Relaxed structures: La2InSi2

In La2InSi2, one Si atom in 12 was replaced by Ga, Ge or Bi. All runs used one cell of 30 atoms, in which the atoms and the lattice relaxed.

La2InSi2 (P4/mbm), relaxed in HSE06:
{"group": "P4/mbm", "cell": {"a": 7.508, "c": 4.472}, "sites": [["In", "2b", 0, 0, 0.5], ["La", "4g", 0.1808, 0.6808, 0], ["Si", "4h", 0.1114, 0.3886, 0.5]]}

Ga substituting for Si in La2InSi2 (P4/mbm), 1 in 12, relaxed in r2SCAN:
{"group": "Amm2", "cell": {"a": 13.554, "b": 10.606, "c": 10.655}, "sites": [["Ga", "2a", 0, 0, 0.8832], ["In", "4d", 0, 0.2471, 0.751], ["In", "8f", 0.3335, 0.2496, 0.2503], ["La", "2b", 0.5, 0, 0.3183], ["La", "2b", 0.5, 0, 0.6809], ["La", "4c", 0.167, 0, 0.3199], ["La", "4c", 0.1697, 0, 0.6785], ["La", "4e", 0.5, 0.1809, 0.0001], ["La", "8f", 0.1687, 0.1812, 0.0008], ["Si", "2a", 0, 0, 0.1161], ["Si", "4c", 0.3335, 0, 0.8893], ["Si", "4c", 0.3336, 0, 0.1114], ["Si", "4d", 0, 0.1112, 0.5012], ["Si", "8f", 0.3344, 0.1112, 0.4985]]}

Ga substituting for Si in La2InSi2 (P4/mbm), 1 in 12, relaxed in PBEsol:
{"group": "Amm2", "cell": {"a": 13.438, "b": 10.393, "c": 10.447}, "sites": [["Ga", "2a", 0, 0, 0.8812], ["In", "4d", 0, 0.2488, 0.7507], ["In", "8f", 0.3333, 0.25, 0.2502], ["La", "2b", 0.5, 0, 0.3196], ["La", "2b", 0.5, 0, 0.6802], ["La", "4c", 0.1676, 0, 0.321], ["La", "4c", 0.1693, 0, 0.6774], ["La", "4e", 0.5, 0.1798, 0], ["La", "8f", 0.1686, 0.1802, 0.0008], ["Si", "2a", 0, 0, 0.1189], ["Si", "4c", 0.3334, 0, 0.8863], ["Si", "4c", 0.3337, 0, 0.114], ["Si", "4d", 0, 0.1141, 0.5002], ["Si", "8f", 0.3344, 0.1141, 0.4992]]}

Ga substituting for Si in La2InSi2 (P4/mbm), 1 in 12, relaxed in HSE06:
{"group": "Amm2", "cell": {"a": 13.501, "b": 10.557, "c": 10.61}, "sites": [["Ga", "2a", 0, 0, 0.8821], ["In", "4d", 0, 0.2477, 0.7508], ["In", "8f", 0.3335, 0.2497, 0.2503], ["La", "2b", 0.5, 0, 0.3189], ["La", "2b", 0.5, 0, 0.6805], ["La", "4c", 0.1675, 0, 0.3206], ["La", "4c", 0.1701, 0, 0.6779], ["La", "4e", 0.5, 0.1804, 0.0001], ["La", "8f", 0.1691, 0.1807, 0.0008], ["Si", "2a", 0, 0, 0.1177], ["Si", "4c", 0.3337, 0, 0.8882], ["Si", "4c", 0.3337, 0, 0.1123], ["Si", "4d", 0, 0.1122, 0.5011], ["Si", "8f", 0.3345, 0.1122, 0.4986]]}

Ge substituting for Si in La2InSi2 (P4/mbm), 1 in 12, relaxed in r2SCAN:
{"group": "Amm2", "cell": {"a": 13.456, "b": 10.684, "c": 10.691}, "sites": [["Ge", "2a", 0, 0, 0.8875], ["In", "4d", 0, 0.2463, 0.2489], ["In", "8f", 0.3337, 0.2496, 0.7501], ["La", "2b", 0.5, 0, 0.3188], ["La", "2b", 0.5, 0, 0.6815], ["La", "4c", 0.1669, 0, 0.6805], ["La", "4c", 0.168, 0, 0.3191], ["La", "4e", 0.5, 0.1812, 0], ["La", "8f", 0.1675, 0.1817, 0.0004], ["Si", "2a", 0, 0, 0.1144], ["Si", "4c", 0.3331, 0, 0.8894], ["Si", "4c", 0.3336, 0, 0.1102], ["Si", "4d", 0, 0.1105, 0.4988], ["Si", "8f", 0.3337, 0.1105, 0.5005]]}

Ge substituting for Si in La2InSi2 (P4/mbm), 1 in 12, relaxed in PBEsol:
{"group": "Amm2", "cell": {"a": 13.366, "b": 10.461, "c": 10.463}, "sites": [["Ge", "2a", 0, 0, 0.8843], ["In", "4d", 0, 0.2469, 0.2488], ["In", "8f", 0.3337, 0.2498, 0.7501], ["La", "2b", 0.5, 0, 0.3197], ["La", "2b", 0.5, 0, 0.6806], ["La", "4c", 0.1673, 0, 0.6795], ["La", "4c", 0.1678, 0, 0.3201], ["La", "4e", 0.5, 0.1802, 0], ["La", "8f", 0.1675, 0.1807, 0.0004], ["Si", "2a", 0, 0, 0.1172], ["Si", "4c", 0.3332, 0, 0.8866], ["Si", "4c", 0.3335, 0, 0.1132], ["Si", "4d", 0, 0.1132, 0.4993], ["Si", "8f", 0.3338, 0.1132, 0.5003]]}

Ge substituting for Si in La2InSi2 (P4/mbm), 1 in 12, relaxed in HSE06:
{"group": "Amm2", "cell": {"a": 13.414, "b": 10.633, "c": 10.64}, "sites": [["Ge", "2a", 0, 0, 0.8864], ["In", "4d", 0, 0.2468, 0.2489], ["In", "8f", 0.3336, 0.2498, 0.7501], ["La", "2b", 0.5, 0, 0.3192], ["La", "2b", 0.5, 0, 0.6811], ["La", "4c", 0.1674, 0, 0.68], ["La", "4c", 0.1679, 0, 0.3196], ["La", "4e", 0.5, 0.1807, 0], ["La", "8f", 0.1677, 0.1812, 0.0004], ["Si", "2a", 0, 0, 0.1151], ["Si", "4c", 0.3332, 0, 0.8887], ["Si", "4c", 0.3335, 0, 0.1111], ["Si", "4d", 0, 0.1113, 0.4993], ["Si", "8f", 0.3338, 0.1113, 0.5003]]}

Bi substituting for Si in La2InSi2 (P4/mbm), 1 in 12, relaxed in r2SCAN:
{"group": "Amm2", "cell": {"a": 13.462, "b": 10.792, "c": 10.814}, "sites": [["Bi", "2a", 0, 0, 0.882], ["In", "4d", 0, 0.2362, 0.2448], ["In", "8f", 0.3348, 0.2499, 0.7518], ["La", "2b", 0.5, 0, 0.3171], ["La", "2b", 0.5, 0, 0.6818], ["La", "4c", 0.1712, 0, 0.3202], ["La", "4c", 0.1742, 0, 0.6746], ["La", "4e", 0.5, 0.181, 0.0003], ["La", "8f", 0.1725, 0.1853, 0.0034], ["Si", "2a", 0, 0, 0.1296], ["Si", "4c", 0.3336, 0, 0.8901], ["Si", "4c", 0.3346, 0, 0.1094], ["Si", "4d", 0, 0.1105, 0.4989], ["Si", "8f", 0.3365, 0.1099, 0.4981]]}

Bi substituting for Si in La2InSi2 (P4/mbm), 1 in 12, relaxed in PBEsol:
{"group": "Amm2", "cell": {"a": 13.344, "b": 10.591, "c": 10.605}, "sites": [["Bi", "2a", 0, 0, 0.8795], ["In", "4d", 0, 0.2373, 0.2447], ["In", "8f", 0.335, 0.2499, 0.7512], ["La", "2b", 0.5, 0, 0.3178], ["La", "2b", 0.5, 0, 0.6813], ["La", "4c", 0.171, 0, 0.3211], ["La", "4c", 0.1746, 0, 0.674], ["La", "4e", 0.5, 0.1802, 0.0002], ["La", "8f", 0.1723, 0.1843, 0.0034], ["Si", "2a", 0, 0, 0.1311], ["Si", "4c", 0.3337, 0, 0.888], ["Si", "4c", 0.3346, 0, 0.1121], ["Si", "4d", 0, 0.1128, 0.4995], ["Si", "8f", 0.3368, 0.1122, 0.4981]]}

Bi substituting for Si in La2InSi2 (P4/mbm), 1 in 12, relaxed in HSE06:
{"group": "Amm2", "cell": {"a": 13.411, "b": 10.749, "c": 10.768}, "sites": [["Bi", "2a", 0, 0, 0.8816], ["In", "4d", 0, 0.2369, 0.2447], ["In", "8f", 0.3349, 0.25, 0.7514], ["La", "2b", 0.5, 0, 0.3178], ["La", "2b", 0.5, 0, 0.6814], ["La", "4c", 0.1713, 0, 0.3207], ["La", "4c", 0.1744, 0, 0.6746], ["La", "4e", 0.5, 0.1805, 0.0002], ["La", "8f", 0.1727, 0.1846, 0.0032], ["Si", "2a", 0, 0, 0.1296], ["Si", "4c", 0.3337, 0, 0.8894], ["Si", "4c", 0.3347, 0, 0.1104], ["Si", "4d", 0, 0.1114, 0.4991], ["Si", "8f", 0.3365, 0.1107, 0.4982]]}
